Crystal record: Ba3LaNiO6 (R-3c)

The starting structure is that of Sr3SmRhO6 (R-3c), with Rh replaced by Ni, Sm replaced by La, and Sr replaced by Ba.

Method
VASP relaxed the atoms and the lattice in PBE+U, with PBE PAW potentials (O, Ni_pv, Ba_sv_GW, La), a 520 eV cutoff, Gaussian smearing of 0.05 eV, U = 6.2 eV on Ni d and 3×3×3 k-points along the computed cell's own vectors. r2SCAN was run once at that geometry, with no U, from the same starting spins. The spins are collinear and spin–orbit coupling is left out, so no moment has an orbital part. An atom's moment is the part within a sphere round it, so the atoms' moments needn't add up to the cell's. In a test, such moments on V to Ni lay typically 0.2 to 0.4 μB from measured ordered moments. In a test, a search of spin orders like the one below ended with antiparallel spins for three in four known antiferromagnets, and with parallel ones for seven in eight ferromagnets.

Computing times, on virtual CPUs of a shared Intel Xeon server
Method | k-points | Work | Runs | Total CPU time
PBE+U (VASP) | 3×3×3 | 1 cell of 22 atoms, relaxed | 8 | 5.6 h
r2SCAN (VASP) | 3×3×3 | 1 cell of 22 atoms, fixed geometry | 1 | 42 min
A total includes any relaxation, mostly from another method's geometry, and further runs for band edges, spin states, other properties or references, whose cells and meshes can differ.

In a metal, r2SCAN tends to overstate moments. The PBE+U formation energy is against the pure elements, each relaxed by the same method but with no U on Ni. It includes the fitted corrections of Wang et al. (2021) that the Materials Project uses: −0.687 eV for each O and −2.541 eV for each Ni. In a test on known compounds, such values lay typically 0.05 eV per atom from measured enthalpies, and over 0.18 in one case of ten. It doesn't show whether the crystal is stable against other compounds.

Structure
The crystal is trigonal, R-3c (No. 167, hexagonal axes), with a = 10.400 Å, c = 11.961 Å. These and the sites are of the conventional cell, and the computed one has 22 atoms.

Element | Site | Position | Spin moment in PBE+U (μB) | Spin moment in r2SCAN (μB)
O | 36f | 0.1741, 0.0215, 0.1079 | −0.08 | −0.02
Ni | 6b | 0, 0, 0 | 1.60 | 1.12
Ba | 18e | 0, 0.3703, 1/4 | 0.00 | 0.00
La | 6a | 0, 0, 1/4 | 0.01 | 0.00

Results
Property | Method and value
Net spin moment of the 22-atom cell | PBE+U gives 2.00 μB, r2SCAN gives 2.00 μB
Formation energy | PBE+U gives −2.721 eV/atom
Volume | PBE+U gives 16.97 Å³ per atom

In PBE+U the state given has parallel spins, and no gap or one of under 0.1 eV. Its spins started with sizes of 1 μB on Ni. The crystal was first relaxed from a start with parallel spins, and one other pattern of signs was then tried at that geometry. The first state is the one given. The other had antiparallel spins that cancel, and lay 10 meV per atom of Ni above it. So small a difference leaves the true order open. The relaxation kept the symmetry of the atoms and their starting spins. Any distortions of under 0.02 Å were then averaged out.